Crystal record: Al2GeSiO7 (Cm)

This crystal was built from In2GeSiO7 (Cm; itself made from In2Ge2O7 by substitution) by replacing In by Al.

The DFT code relaxed the cell in PBE, with the DFT code's soft PAW datasets, plane waves to 420 eV, Gaussian smearing of 0.02 eV. That geometry also served for the hybrid PBEsol0 and r2SCAN. A copy was also relaxed with the machine-learned potential MACE-MPA-0.

Computing times, on virtual CPUs of a shared Intel Xeon (Granite Rapids) server
Method | k-points | One run
PBE | 5×5×6 | 57 s on 1 CPU
r2SCAN | 5×5×6 | 54 s on 1 CPU
PBEsol0 | 3×3×3 | 85 s on 1 CPU
MACE-MPA-0 | n/a | under 1 s on 1 CPU
One run is the wall time to compute the 11-atom cell from scratch, at fixed geometry with those k-points, plus any analysis of its bands, orbitals and charges, which differs between methods.

Monoclinic, Cm (No. 8), with a = 6.431 Å, b = 7.890 Å, c = 4.969 Å, β = 109.8°
O 4b (0.186, 0.170, 0.236), 4b (0.274, 0.312, 0.809), 2a (0.024, 0, 0.593), 2a (0.441, 0, 0.687), 2a (0.589, 0, 0.206)
Si 2a (0.194, 0, 0.413)
Ge 2a (0.748, 0, 0.585)
Al 4b (0.042, 0.309, 0.962)

Al has 5 O at 1.75 to 1.99 Å; Si has 4 O at 1.60 to 1.70 Å; Ge has 5 O at 1.77 to 2.20 Å.

Property | Method and value
Band gap (eV) | PBE gives 3.49, PBEsol0 gives 5.99, r2SCAN gives 4.17
Formation energy (eV/atom) | PBE gives −2.502, MACE-MPA-0 gives −2.705
Volume per atom (Å³) | PBE gives 10.78, MACE-MPA-0 gives 10.78
Harmonic-mean electron mass (m_e) | PBE gives 0.446, r2SCAN gives 0.455

In PBE the gap is direct; the valence edge is mainly O p.

At 0 K, MACE-MPA-0 finds no imaginary vibration at the zone centre.